Relaxed structures: BiNb2AsS4

In BiNb2AsS4, every As atom was replaced by P or Sb. Each began in the structure of BiNb2AsS4, and the atoms and the lattice relaxed within its symmetry.

BiNb2SbS4 (P-3m1), held on the lattice of BiNb2AsS4, relaxed in PBE (GPAW):
{"group": "P-3m1", "cell": {"a": 3.354, "c": 17.063}, "sites": [["Bi", "1a", 0, 0, 0], ["Nb", "2d", "1/3", "2/3", 0.2529], ["S", "2c", 0, 0, 0.1634], ["S", "2c", 0, 0, 0.3423], ["Sb", "1b", 0, 0, 0.5]]}
